Tetragonal Pd4Ag2AlZn from first principles

This crystal was built from Pd2AgZn (P4/mmm) by making a 1 + 1 superlattice of Zn and Hg (110) planes, then replacing Hg by Al.

r2SCAN: meta-GGA DFT (our DFT code), gave the structure
HSE06: hybrid DFT (our DFT code), relaxed for itself
PBEsol: plane-wave DFT (our DFT code), relaxed for itself

Computing times, on virtual CPUs of a shared AMD EPYC server
Method | k-points | One run
r2SCAN (our DFT code) | 9×9×5 | 47 s on 1 CPU
PBEsol (our DFT code) | 9×9×5 | 34 s on 1 CPU
r2SCAN+SOC (our DFT code) | 9×9×5 | 97 s on 1 CPU
rMS-RPBEl (VASP) | 9×9×5 | not given
HSE06 (our DFT code) | 7×7×4 | 43 s on 4 CPUs
One run is the wall time to compute the 8-atom cell from scratch, at fixed geometry with those k-points, plus any analysis of its bands, orbitals and charges, which differs between methods.

HSE06 tends to make a metal's bands too wide and its moments too large, so a GGA is often nearer to measurement. The density of states is a broadened average over interpolated bands, and can be 20% or more from the value at the Fermi level itself.

The crystal is tetragonal (P4/mmm). Its primitive cell in fractional coordinates:
a, b, c = 4.126, 4.126, 7.049 Å; α, β, γ = 90°, 90°, 90°
Al 0.5 0 0.5
Zn 0 0.5 0.5
Pd 0 0 0.7194
Pd 0.5 0.5 0.7194
Pd 0 0 0.2806
Pd 0.5 0.5 0.2806
Ag 0.5 0 0
Ag 0 0.5 0

Formation energy (eV/atom): r2SCAN gives −0.513, HSE06 gives −0.626, PBEsol gives −0.493
Volume per atom (Å³): r2SCAN gives 15.00, HSE06 gives 15.18, PBEsol gives 14.66
Bulk modulus (GPa): r2SCAN gives 146, HSE06 gives 133, PBEsol gives 160
Density of states at E_F (states/eV per atom): r2SCAN gives 0.25, HSE06 gives 0.21, PBEsol gives 0.27
Shear modulus (GPa): r2SCAN gives 53, HSE06 gives 56, PBEsol gives 57
Debye temperature from elasticity (K): r2SCAN gives 310, HSE06 gives 317, PBEsol gives 321

It has no band gap in r2SCAN. It has none in HSE06 either.

At 0 K, PBEsol finds no imaginary vibration at the zone centre.